Relaxed structures: Sc2Al3N5

One point defect at a time was put into Sc2Al3N5: N vacancy (next to 3 Al and 1 Sc); Al vacancy (site 1 of 2); Sc vacancy. The perfect cell has 50 atoms. Its lattice was held, and the atoms relaxed.

Sc2Al3N5 (Imm2), relaxed in r2SCAN+D3(BJ)-ATM:
{"group": "Imm2", "cell": {"a": 3.215, "b": 16.713, "c": 4.389}, "sites": [["Al", "2a", 0, 0, 0.9931], ["Al", "4d", 0, 0.4085, 0.9972], ["N", "2b", 0, 0.5, 0.7353], ["N", "4d", 0, 0.0897, 0.7328], ["N", "4d", 0, 0.3089, 0.7865], ["Sc", "4d", 0, 0.1945, 0.9942]]}

A neutral N vacancy (next to 3 Al and 1 Sc) in Sc2Al3N5 (Imm2), 50-atom cell, relaxed in r2SCAN:
49
Lattice="6.4416 0 -4.4138 3.2208 0 8.8276 -4.8312 -8.3623 -2.2069" pbc="T T T"
N 1.611 -6.871 -5.443
Al 0.002 -6.836 -4.407
N 3.224 -5.155 -3.485
N -3.218 -8.36 -3.254
Al -1.623 -8.358 -2.176
Al 1.607 -8.354 -2.18
Sc -1.61 -5.11 -2.193
Sc 1.621 -5.108 -2.184
Al 4.839 -1.551 -2.192
N 1.626 -3.201 -1.278
N 4.859 -3.189 -1.226
N -1.612 -6.864 -1.027
N 1.611 -6.892 -1.02
N 4.83 -0.016 -1.03
Al -3.222 -6.822 0.008
Al -0.003 -6.822 0.007
Al 3.224 -6.825 0.007
Sc 0.01 -3.264 0.016
Al 0.01 -0.005 0.031
Sc 3.225 -3.262 0.051
Sc 6.442 -3.229 0.087
N 0.001 -5.166 0.939
N 3.21 -5.179 0.95
N -0.013 -1.507 1.171
N 3.162 -1.49 1.18
Al -1.609 -8.351 2.238
Sc -1.608 -5.084 2.234
Sc 1.602 -5.098 2.25
Sc 4.826 -5.11 2.226
Al 1.571 -1.549 2.228
Al 4.713 -1.527 2.242
N 4.817 -3.178 3.118
N 1.581 -3.19 3.18
N -1.612 -6.854 3.377
N 1.613 -6.875 3.382
N 1.604 -0.007 3.382
N 4.835 -0.001 3.363
N 8.057 -0.005 3.359
Al 0 -6.829 4.415
Sc 6.433 -3.243 4.417
Al 6.451 -0.007 4.44
Sc 3.208 -3.264 4.472
N -0.003 -5.159 5.338
N 3.228 -5.183 5.357
N 3.275 -1.484 5.585
N 6.465 -1.504 5.588
Al 1.718 -1.526 6.643
Al 4.87 -1.54 6.633
N 1.607 -3.179 7.526

A neutral N vacancy (next to 3 Al and 1 Sc) in Sc2Al3N5 (Imm2), 50-atom cell, relaxed in PBEsol:
49
Lattice="6.44 0 -4.4065 3.22 0 8.8131 -4.83 -8.3413 -2.2033" pbc="T T T"
N 1.612 -6.848 -5.438
Al 0.003 -6.815 -4.401
N 3.226 -5.131 -3.472
Al -1.622 -8.339 -2.176
Al 1.606 -8.337 -2.175
Sc -1.61 -5.095 -2.193
Sc 1.621 -5.092 -2.182
Al 4.839 -1.557 -2.188
N 1.625 -3.205 -1.269
N 4.861 -3.191 -1.205
N 1.61 -6.863 -1.022
N -1.611 -6.838 -1.028
N 1.612 0 -1.049
N 4.83 -0.018 -1.03
Al -3.22 -6.799 0.008
Al -0.003 -6.794 0.007
Al 3.223 -6.798 0.007
Sc 0.005 -3.262 0.006
Al 0.01 -0.008 0.027
Sc 3.221 -3.262 0.051
Sc 6.44 -3.226 0.095
N 0.001 -5.138 0.947
N 3.208 -5.154 0.961
N 0.006 -8.338 1.154
N -0.012 -1.518 1.163
N 3.166 -1.498 1.175
Al -1.609 -8.329 2.229
Sc -1.607 -5.063 2.233
Sc 4.826 -5.095 2.224
Al 1.571 -1.554 2.224
Al 4.722 -1.522 2.236
Sc 1.6 -5.077 2.25
N 4.82 -3.18 3.114
N 1.578 -3.191 3.194
N -1.613 -6.826 3.367
N 1.613 -6.848 3.374
N 1.602 -0.008 3.374
N 8.054 -0.002 3.352
Al -0.001 -6.807 4.405
Sc 6.434 -3.243 4.406
Al 6.449 -0.007 4.432
Sc 3.214 -3.262 4.459
N -0.005 -5.136 5.333
N 3.228 -5.159 5.352
N 3.268 -1.492 5.568
N 6.464 -1.513 5.574
Al 1.707 -1.521 6.628
Al 4.866 -1.544 6.619
N 1.601 -3.181 7.507

A neutral N vacancy (next to 3 Al and 1 Sc) in Sc2Al3N5 (Imm2), 50-atom cell, relaxed in r2SCAN+D3(BJ)-ATM:
49
Lattice="6.4291 0 -4.3893 3.2145 0 8.7786 -4.8218 -8.3566 -2.1946" pbc="T T T"
N 1.608 -6.87 -5.413
Al 0.003 -6.835 -4.382
N 3.219 -5.152 -3.469
N -3.212 -8.354 -3.237
Al -1.62 -8.353 -2.166
Al 1.604 -8.353 -2.163
Sc -1.607 -5.108 -2.178
Sc 1.618 -5.107 -2.169
Al 4.83 -1.55 -2.179
N 1.623 -3.199 -1.275
N 4.85 -3.186 -1.217
N -1.609 -6.861 -1.021
N 1.608 -6.888 -1.014
N 4.822 -0.017 -1.023
Al -3.216 -6.82 0.009
Al -0.003 -6.817 0.008
Al 3.218 -6.82 0.008
Sc 0.009 -3.261 0.016
Al 0.01 -0.006 0.029
Sc 3.218 -3.26 0.056
Sc 6.43 -3.222 0.097
N 0.001 -5.161 0.931
N 3.203 -5.175 0.944
N -0.013 -1.506 1.163
N 3.157 -1.487 1.173
Al -1.605 -8.344 2.223
Sc -1.604 -5.079 2.226
Sc 1.598 -5.093 2.244
Sc 4.816 -5.108 2.219
Al 1.568 -1.547 2.215
Al 4.709 -1.522 2.226
N 4.809 -3.175 3.094
N 1.577 -3.186 3.164
N 4.827 0 3.344
N 8.04 -0.005 3.339
N -1.609 -6.85 3.357
N 1.61 -6.872 3.364
N 1.599 -0.008 3.364
Al -0.001 -6.825 4.39
Sc 6.421 -3.24 4.394
Al 6.439 -0.007 4.414
Sc 3.203 -3.261 4.451
N -0.004 -5.156 5.305
N 3.221 -5.181 5.324
N 3.268 -1.481 5.552
N 6.453 -1.502 5.556
Al 1.709 -1.521 6.601
Al 4.86 -1.538 6.595
N 1.601 -3.175 7.476

A neutral Al vacancy (site 1 of 2) in Sc2Al3N5 (Imm2), 50-atom cell, spin-polarized, relaxed in r2SCAN:
49
Lattice="6.4416 0 -4.4138 3.2208 0 8.8276 -4.8312 -8.3623 -2.2069" pbc="T T T"
N 1.597 -6.852 -5.459
Al 0.004 -6.822 -4.393
Al 6.448 0 -4.389
N 3.215 -5.158 -3.483
Sc -1.6 -5.093 -2.184
Sc 1.617 -5.1 -2.194
Al 4.835 -1.54 -2.186
N 1.635 -3.205 -1.251
N 4.838 -3.216 -1.269
N -1.609 -6.853 -1.02
N 1.61 -6.851 -1.039
N 1.629 0 -1.012
N 4.804 0 -1.033
Al -3.226 -6.793 -0.018
Al -0.003 -6.794 -0.004
Al 3.195 -6.846 0.029
Sc 3.231 -3.269 0.023
Sc 6.448 -3.262 0.012
Sc -0.003 -3.25 0.002
Al 3.218 0 0.052
Al 6.385 0 0.053
N 0.001 -5.154 0.931
N 3.196 -5.165 0.957
N -0.014 -1.51 1.162
N 3.222 -1.509 1.187
N 6.441 -1.511 1.168
Sc -1.612 -5.134 2.208
Sc 1.598 -5.114 2.234
Sc 4.829 -5.113 2.209
Al 1.605 -1.569 2.189
Al 4.828 -1.568 2.202
Al 8.026 -1.517 2.236
N 1.604 -3.204 3.138
N 4.832 -3.208 3.138
N 1.347 0 3.203
N 5.086 0 3.222
N 1.62 -6.86 3.404
N 8.06 0 3.389
N -1.604 -6.723 3.545
Sc 3.22 -3.228 4.415
Sc 6.429 -3.248 4.441
Al 0.031 -6.846 4.452
Al 6.492 0 4.487
N 0.024 -5.158 5.369
N 3.228 -5.146 5.351
N 6.451 -1.502 5.611
N 3.227 -1.639 5.752
Al 4.862 -1.517 6.659
N 1.585 -3.197 7.577

A neutral Al vacancy (site 1 of 2) in Sc2Al3N5 (Imm2), 50-atom cell, spin-polarized, relaxed in PBEsol:
49
Lattice="6.44 0 -4.4065 3.22 0 8.8131 -4.83 -8.3413 -2.2033" pbc="T T T"
N 1.596 -6.825 -5.455
Al 0.004 -6.8 -4.388
N 3.213 -5.135 -3.468
Sc -1.599 -5.076 -2.181
Sc 1.615 -5.083 -2.192
Al 4.834 -1.541 -2.184
N 4.837 -3.217 -1.261
N 1.636 -3.208 -1.243
N -1.609 -6.824 -1.025
N 1.61 -6.825 -1.041
N 1.63 0 -1.014
N 4.801 0 -1.035
Al -3.223 -6.776 -0.014
Al -0.005 -6.777 -0.001
Al 3.191 -6.822 0.029
Sc 3.231 -3.265 0.022
Sc 6.445 -3.258 0.012
Sc -0.001 -3.247 0
Al 0.008 0 0.02
Al 6.39 0 0.044
Al 3.218 0 0.05
N 0.001 -5.128 0.936
N 3.194 -5.141 0.963
N -0.014 -1.516 1.154
N 3.221 -1.518 1.178
N 6.44 -1.517 1.162
Sc -1.611 -5.11 2.204
Sc 1.597 -5.095 2.229
Sc 4.829 -5.095 2.203
Al 1.607 -1.566 2.189
Al 4.825 -1.564 2.202
Al 8.021 -1.519 2.233
N 1.603 -3.207 3.142
N 4.831 -3.213 3.139
N 1.355 0 3.198
N 5.075 0 3.218
N 1.62 -6.833 3.393
N 8.059 0 3.381
N -1.604 -6.684 3.543
Al 0.035 -6.822 4.444
Sc 3.219 -3.231 4.408
Sc 6.427 -3.247 4.432
Al 6.482 0 4.471
N 3.227 -5.124 5.349
N 0.026 -5.133 5.367
N 6.45 -1.509 5.596
N 3.226 -1.657 5.746
Al 4.865 -1.519 6.647
N 1.584 -3.2 7.572

A neutral Al vacancy (site 1 of 2) in Sc2Al3N5 (Imm2), 50-atom cell, spin-polarized, relaxed in r2SCAN+D3(BJ)-ATM:
49
Lattice="6.4291 0 -4.3893 3.2145 0 8.7786 -4.8218 -8.3566 -2.1946" pbc="T T T"
N 1.595 -6.849 -5.427
Al 0.005 -6.818 -4.367
Al 6.436 0 -4.365
N 3.209 -5.154 -3.464
Sc -1.598 -5.092 -2.17
Sc 1.614 -5.097 -2.177
Al 4.826 -1.538 -2.172
N 1.629 -3.199 -1.25
N 4.829 -3.213 -1.263
N -1.607 -6.85 -1.014
N 1.604 -6.849 -1.031
N 1.626 0 -1.007
N 4.794 0 -1.027
Al -3.218 -6.79 -0.014
Al -0.006 -6.791 -0.001
Al 3.19 -6.845 0.026
Sc 3.223 -3.265 0.025
Sc 6.435 -3.259 0.018
Sc -0.003 -3.245 0.004
Al 3.212 0 0.051
Al 6.371 0 0.054
N 3.191 -5.164 0.944
N 0.001 -5.149 0.924
N -0.012 -1.508 1.157
N 3.215 -1.507 1.18
N 6.426 -1.508 1.164
Sc -1.608 -5.131 2.2
Sc 1.597 -5.111 2.224
Sc 4.819 -5.111 2.199
Al 1.604 -1.567 2.181
Al 4.816 -1.566 2.193
Al 8.012 -1.512 2.22
N 1.602 -3.202 3.12
N 4.823 -3.208 3.118
N 1.349 0 3.191
N 5.07 0 3.21
N 1.618 -6.857 3.385
N 8.045 0 3.371
N -1.601 -6.733 3.514
Al 0.03 -6.845 4.423
Sc 3.214 -3.225 4.395
Sc 6.418 -3.245 4.418
Al 6.481 0 4.462
N 0.022 -5.157 5.334
N 3.222 -5.143 5.321
N 6.44 -1.5 5.579
N 3.22 -1.623 5.709
Al 4.852 -1.512 6.618
N 1.584 -3.193 7.528

A neutral Sc vacancy in Sc2Al3N5 (Imm2), 50-atom cell, spin-polarized, relaxed in r2SCAN:
49
Lattice="6.4416 0 -4.4138 3.2208 0 8.8276 -4.8312 -8.3623 -2.2069" pbc="T T T"
N 1.615 -6.801 -5.454
Al 0.012 -6.785 -4.406
Sc 3.202 -3.281 -4.327
N 3.219 -5.195 -3.389
N 0.007 -8.334 -3.257
Al 1.611 -8.361 -2.222
Al -1.606 -8.337 -2.19
Sc -1.637 -5.066 -2.193
Al 4.839 -1.446 -2.244
Sc 1.602 -5.108 -2.118
N 4.692 -3.168 -1.522
N 1.623 -3.19 -1.186
N 1.603 -6.913 -1.015
N -1.621 -6.85 -1.032
N 1.616 -0.021 -1.036
Al -0.024 -6.863 0.007
Al 3.233 -6.865 -0.001
Al -3.225 -6.801 0.012
Sc 3.28 -3.244 0.031
Sc 0.008 -3.255 0.125
N -0.005 -5.218 0.94
N 3.23 -5.177 0.872
N 3.251 -1.48 1.168
N -0.002 -1.425 1.168
N 6.445 -1.346 1.32
Al 4.841 -8.309 2.229
Sc 1.621 -5.178 2.171
Sc 4.857 -5.06 2.16
Al 1.603 -1.454 2.153
Sc -1.577 -5.167 2.265
Al 4.796 -1.556 2.273
Al 8.087 -1.567 2.291
N 1.754 -3.195 2.837
N 4.786 -3.194 3.216
N -1.601 -6.925 3.399
N 1.628 -6.881 3.384
N 1.611 -0.001 3.367
N 4.818 -0.015 3.393
N 8.052 0.001 3.389
Al 0.018 -6.861 4.428
Sc 3.127 -3.28 4.433
Al 6.436 -0.009 4.445
Al 3.211 -0.039 4.461
N 0.019 -5.273 5.392
N 3.233 -5.148 5.392
N 3.204 -1.55 5.609
N 6.414 -1.499 5.602
Al 4.818 -1.556 6.662
N 1.612 -3.189 7.667

A neutral Sc vacancy in Sc2Al3N5 (Imm2), 50-atom cell, spin-polarized, relaxed in PBEsol (doubtful):
49
Lattice="6.44 0 -4.4065 3.22 0 8.8131 -4.83 -8.3413 -2.2033" pbc="T T T"
N 1.613 -6.766 -5.451
Al 0.01 -6.757 -4.397
Sc 3.203 -3.281 -4.307
N 3.212 -5.179 -3.372
N 0.005 -8.309 -3.254
Al -1.606 -8.314 -2.192
Sc -1.625 -5.046 -2.174
Al 4.837 -1.452 -2.236
Sc 1.602 -5.089 -2.108
N 4.674 -3.174 -1.526
N 1.612 -3.19 -1.176
N 1.603 -6.893 -1.011
N -1.623 -6.823 -1.034
N 1.614 -0.022 -1.035
Al -3.226 -6.782 0.013
Al -0.026 -6.844 0.008
Al 3.239 -6.845 -0.003
Sc 3.278 -3.237 0.02
Al 6.442 -0.005 -0.021
Sc 0.005 -3.246 0.133
N -0.009 -5.195 0.935
N 3.238 -5.154 0.866
N 3.223 -8.339 1.183
N 3.257 -1.482 1.16
N -0.001 -1.425 1.166
N 6.445 -1.333 1.319
Al 4.841 -8.286 2.226
Sc 1.622 -5.152 2.154
Sc 4.848 -5.037 2.159
Al 1.608 -1.471 2.153
Sc -1.577 -5.141 2.259
Al 4.804 -1.558 2.266
Al 8.079 -1.568 2.284
N 1.766 -3.211 2.827
N 4.797 -3.198 3.22
N -1.596 -6.9 3.388
N 1.629 -6.849 3.373
N 1.612 -0.002 3.357
N 4.816 -0.015 3.39
Al 0.021 -6.849 4.411
Sc 3.122 -3.279 4.409
Al 3.207 -0.042 4.449
Al 6.438 -0.005 4.433
N 0.025 -5.266 5.399
N 3.232 -5.123 5.4
N 3.198 -1.559 5.592
N 6.406 -1.499 5.591
Al 4.807 -1.561 6.648
N 1.608 -3.188 7.668

A neutral Sc vacancy in Sc2Al3N5 (Imm2), 50-atom cell, spin-polarized, relaxed in r2SCAN+D3(BJ)-ATM:
49
Lattice="6.4291 0 -4.3893 3.2145 0 8.7786 -4.8218 -8.3566 -2.1946" pbc="T T T"
N 1.614 -6.792 -5.427
Al 0.015 -6.778 -4.382
Sc 3.193 -3.283 -4.297
N 3.213 -5.192 -3.361
N 0.007 -8.325 -3.238
Al 1.609 -8.356 -2.211
Al -1.603 -8.328 -2.179
Sc -1.635 -5.06 -2.183
Al 4.83 -1.439 -2.231
Sc 1.597 -5.103 -2.095
N 4.691 -3.161 -1.514
N 1.618 -3.185 -1.174
N 1.598 -6.913 -1.008
N -1.619 -6.842 -1.027
N 1.614 -0.018 -1.031
Al -0.026 -6.86 0.008
Al 3.226 -6.865 -0.003
Al -3.218 -6.794 0.015
Sc 3.273 -3.238 0.035
Sc 0.007 -3.253 0.138
N -0.006 -5.218 0.938
N 3.224 -5.174 0.858
N 3.245 -1.475 1.161
N -0.003 -1.419 1.16
N 6.435 -1.352 1.309
Sc 4.849 -5.055 2.14
Al 1.599 -1.451 2.14
Al 4.832 -8.301 2.214
Sc 1.619 -5.176 2.162
Sc -1.572 -5.164 2.266
Al 4.788 -1.557 2.259
Al 8.072 -1.571 2.279
N 1.742 -3.193 2.813
N 4.776 -3.195 3.193
N 1.609 0.001 3.348
N -1.597 -6.927 3.381
N 1.628 -6.88 3.364
N 4.809 -0.019 3.374
N 8.036 -0.002 3.37
Al 0.021 -6.857 4.4
Sc 3.116 -3.279 4.405
Al 3.206 -0.042 4.434
Al 6.425 -0.012 4.419
N 0.021 -5.256 5.341
N 3.228 -5.143 5.361
N 3.198 -1.552 5.577
N 6.401 -1.5 5.573
Al 4.806 -1.555 6.627
N 1.609 -3.189 7.628
